Relaxed structures: LaMnSi2

In LaMnSi2, every Mn atom was replaced by Cr, Co, Ag or Re. Each began in the structure of LaMnSi2, and the atoms and the lattice relaxed within its symmetry.

LaMnSi2 (Cmcm), spin-polarized, relaxed in r2SCAN (our DFT code):
{"group": "Cmcm", "cell": {"a": 4.282, "b": 17.678, "c": 4.166}, "sites": [["La", "4c", 0, 0.0999, 0.75], ["Mn", "4c", 0, 0.2494, 0.25], ["Si", "4c", 0, 0.3265, 0.75], ["Si", "4c", 0, 0.4655, 0.75]]}

LaMnSi2 (Cmcm), spin-polarized, relaxed in SOGGA (VASP):
{"group": "Cmcm", "cell": {"a": 4.085, "b": 17.453, "c": 3.985}, "sites": [["La", "4c", 0, 0.1033, 0.25], ["Mn", "4c", 0, 0.2495, 0.75], ["Si", "4c", 0, 0.3202, 0.25], ["Si", "4c", 0, 0.4634, 0.25]]}

LaMnSi2 (Cmcm), spin-polarized, relaxed in HSE06 (our DFT code):
{"group": "Cmcm", "cell": {"a": 4.282, "b": 17.969, "c": 4.172}, "sites": [["La", "4c", 0, 0.0971, 0.25], ["Mn", "4c", 0, 0.2496, 0.75], ["Si", "4c", 0, 0.3325, 0.25], ["Si", "4c", 0, 0.4668, 0.25]]}

LaMnSi2 (Cmcm), spin-polarized, relaxed in HSE12s (our DFT code):
{"group": "Cmcm", "cell": {"a": 4.305, "b": 18.121, "c": 4.198}, "sites": [["La", "4c", 0, 0.0961, 0.75], ["Mn", "4c", 0, 0.2495, 0.25], ["Si", "4c", 0, 0.3356, 0.75], ["Si", "4c", 0, 0.4677, 0.75]]}

LaCrSi2 (Cmcm), spin-polarized, not the ground state, relaxed in PBEsol (our DFT code):
{"group": "Cmcm", "cell": {"a": 4.157, "b": 17.655, "c": 3.989}, "sites": [["Cr", "4c", 0, 0.2487, 0.25], ["La", "4c", 0, 0.102, 0.75], ["Si", "4c", 0, 0.3204, 0.75], ["Si", "4c", 0, 0.4635, 0.75]]}

LaCrSi2 (Cmcm), spin-polarized, not the ground state, relaxed in HSE06 (our DFT code):
{"group": "Cmcm", "cell": {"a": 4.25, "b": 17.993, "c": 4.128}, "sites": [["Cr", "4c", 0, 0.2497, 0.25], ["La", "4c", 0, 0.0984, 0.75], ["Si", "4c", 0, 0.3284, 0.75], ["Si", "4c", 0, 0.4664, 0.75]]}

LaCrSi2 (Cmcm), spin-polarized, not the ground state, relaxed in HSE12s (our DFT code) (doubtful):
{"group": "Cmcm", "cell": {"a": 4.36, "b": 17.659, "c": 4.293}, "sites": [["Cr", "4c", 0, 0.2492, 0.25], ["La", "4c", 0, 0.0961, 0.75], ["Si", "4c", 0, 0.335, 0.75], ["Si", "4c", 0, 0.4684, 0.75]]}

LaCoSi2 (Cmcm), spin-polarized, relaxed in r2SCAN (our DFT code):
{"group": "Cmcm", "cell": {"a": 4.192, "b": 16.955, "c": 4.062}, "sites": [["Co", "4c", 0, 0.2502, 0.25], ["La", "4c", 0, 0.1079, 0.75], ["Si", "4c", 0, 0.3104, 0.75], ["Si", "4c", 0, 0.4618, 0.75]]}

LaCoSi2 (Cmcm), spin-polarized, relaxed in HSE06 (our DFT code) (doubtful):
{"group": "Cmcm", "cell": {"a": 4.277, "b": 16.706, "c": 4.158}, "sites": [["Co", "4c", 0, 0.2503, 0.25], ["La", "4c", 0, 0.1063, 0.75], ["Si", "4c", 0, 0.317, 0.75], ["Si", "4c", 0, 0.4635, 0.75]]}

LaCoSi2 (Cmcm), spin-polarized, relaxed in HSE12s (our DFT code) (doubtful):
{"group": "Cmcm", "cell": {"a": 4.318, "b": 16.744, "c": 4.199}, "sites": [["Co", "4c", 0, 0.2499, 0.75], ["La", "4c", 0, 0.1049, 0.25], ["Si", "4c", 0, 0.3218, 0.25], ["Si", "4c", 0, 0.4649, 0.25]]}

LaAgSi2 (Cmcm), relaxed in r2SCAN (our DFT code):
{"group": "Cmcm", "cell": {"a": 4.356, "b": 17.521, "c": 4.292}, "sites": [["Ag", "4c", 0, 0.2478, 0.75], ["La", "4c", 0, 0.0989, 0.25], ["Si", "4c", 0, 0.334, 0.25], ["Si", "4c", 0, 0.4676, 0.25]]}

LaAgSi2 (Cmcm), relaxed in PBEsol (our DFT code):
{"group": "Cmcm", "cell": {"a": 4.28, "b": 17.422, "c": 4.237}, "sites": [["Ag", "4c", 0, 0.2481, 0.25], ["La", "4c", 0, 0.0985, 0.75], ["Si", "4c", 0, 0.3331, 0.75], ["Si", "4c", 0, 0.4673, 0.75]]}

LaAgSi2 (Cmcm), relaxed in HSE06 (our DFT code):
{"group": "Cmcm", "cell": {"a": 4.331, "b": 17.518, "c": 4.293}, "sites": [["Ag", "4c", 0, 0.2481, 0.75], ["La", "4c", 0, 0.0985, 0.25], ["Si", "4c", 0, 0.335, 0.25], ["Si", "4c", 0, 0.4682, 0.25]]}

LaAgSi2 (Cmcm), relaxed in HSE12s (our DFT code):
{"group": "Cmcm", "cell": {"a": 4.336, "b": 17.551, "c": 4.294}, "sites": [["Ag", "4c", 0, 0.2482, 0.25], ["La", "4c", 0, 0.0984, 0.75], ["Si", "4c", 0, 0.3355, 0.75], ["Si", "4c", 0, 0.4683, 0.75]]}

LaReSi2 (Cmcm), relaxed in PBEsol (our DFT code):
{"group": "Cmcm", "cell": {"a": 4.233, "b": 17.428, "c": 4.114}, "sites": [["La", "4c", 0, 0.101, 0.75], ["Re", "4c", 0, 0.2494, 0.25], ["Si", "4c", 0, 0.3211, 0.75], ["Si", "4c", 0, 0.4647, 0.75]]}

LaReSi2 (Cmcm), relaxed in SOGGA (VASP):
{"group": "Cmcm", "cell": {"a": 4.209, "b": 17.399, "c": 4.099}, "sites": [["La", "4c", 0, 0.101, 0.75], ["Re", "4c", 0, 0.2495, 0.25], ["Si", "4c", 0, 0.3223, 0.75], ["Si", "4c", 0, 0.4649, 0.75]]}

LaReSi2 (Cmcm), relaxed in HSE06 (our DFT code):
{"group": "Cmcm", "cell": {"a": 4.274, "b": 17.487, "c": 4.139}, "sites": [["La", "4c", 0, 0.1007, 0.75], ["Re", "4c", 0, 0.2497, 0.25], ["Si", "4c", 0, 0.3178, 0.75], ["Si", "4c", 0, 0.4642, 0.75]]}

LaReSi2 (Cmcm), relaxed in HSE12s (our DFT code):
{"group": "Cmcm", "cell": {"a": 4.27, "b": 17.497, "c": 4.132}, "sites": [["La", "4c", 0, 0.1006, 0.25], ["Re", "4c", 0, 0.2496, 0.75], ["Si", "4c", 0, 0.3175, 0.25], ["Si", "4c", 0, 0.4642, 0.25]]}

LaReSi2 (Cmcm), held on the lattice of LaMnSi2, relaxed in r2SCAN (our DFT code):
{"group": "Cmcm", "cell": {"a": 4.163, "b": 17.866, "c": 4.024}, "sites": [["La", "4c", 0, 0.0997, 0.75], ["Re", "4c", 0, 0.2492, 0.25], ["Si", "4c", 0, 0.3223, 0.75], ["Si", "4c", 0, 0.4647, 0.75]]}

LaReSi2 (Cmcm), held on the lattice of LaMnSi2, relaxed in PBEsol (our DFT code):
{"group": "Cmcm", "cell": {"a": 4.107, "b": 17.517, "c": 3.992}, "sites": [["La", "4c", 0, 0.0996, 0.25], ["Re", "4c", 0, 0.2492, 0.75], ["Si", "4c", 0, 0.3253, 0.25], ["Si", "4c", 0, 0.4649, 0.25]]}

LaReSi2 (Cmcm), held on the lattice of LaMnSi2, relaxed in HSE06 (our DFT code):
{"group": "Cmcm", "cell": {"a": 4.282, "b": 17.97, "c": 4.17}, "sites": [["La", "4c", 0, 0.1011, 0.75], ["Re", "4c", 0, 0.2498, 0.25], ["Si", "4c", 0, 0.3157, 0.75], ["Si", "4c", 0, 0.4642, 0.75]]}

LaReSi2 (Cmcm), held on the lattice of LaMnSi2, relaxed in HSE12s (our DFT code):
{"group": "Cmcm", "cell": {"a": 4.305, "b": 18.115, "c": 4.197}, "sites": [["La", "4c", 0, 0.1013, 0.75], ["Re", "4c", 0, 0.2498, 0.25], ["Si", "4c", 0, 0.314, 0.75], ["Si", "4c", 0, 0.4644, 0.75]]}
